Computed properties of InBiSe (P3m1)

The starting structure is that of Bi2Se (P-3m1), with 1/2 of the Bi replaced by In in one ordered arrangement.

PBE+D3(BJ): plane-wave DFT (VASP), gave the structure

Computing times, on virtual CPUs of a shared server
Method | k-points | One run
PBE+D3(BJ) (VASP) | 8×8×1 | 3.6 min on 2 CPUs
One run is the wall time to compute the 12-atom cell from scratch, at fixed geometry with those k-points, plus any analysis of its bands, orbitals and charges, which differs between methods.

A machine-learned potential finds that this structure, once disturbed, distorts and gains at least 12 meV per atom. The density of states is a broadened average over interpolated bands, and can be 20% or more from the value at the Fermi level itself. The k-mesh alone can make changes of about 3% in the density of states, so its trend here is hardly resolved.

Property | PBE+D3(BJ)
Formation energy (eV/atom) | −0.158
Volume per atom (Å³) | 27.57
Density of states within 0.4 eV of E_F (states/eV per atom) | 0.55

It has no band gap in PBE+D3(BJ), and the states at the Fermi level are mainly Bi p and Se p.

data_InBiSe
_symmetry_space_group_name_H-M 'P3m1'
_symmetry_Int_Tables_number 156
_cell_length_a 4.095
_cell_length_b 4.095
_cell_length_c 22.783
_cell_angle_alpha 90
_cell_angle_beta 90
_cell_angle_gamma 120
loop_
_atom_site_label
_atom_site_fract_x
_atom_site_fract_y
_atom_site_fract_z
Se1 0.3333 0.6667 0.7896
Se2 0.6667 0.3333 0.22
Se3 0 0 0.361
Se4 0 0 0.628
In1 0.3333 0.6667 0.5443
In2 0.3333 0.6667 0.291
In3 0.3333 0.6667 0.0442
In4 0 0 0.8689
Bi1 0.6667 0.3333 0.4542
Bi2 0.6667 0.3333 0.7074
Bi3 0.6667 0.3333 0.9606
Bi4 0 0 0.1309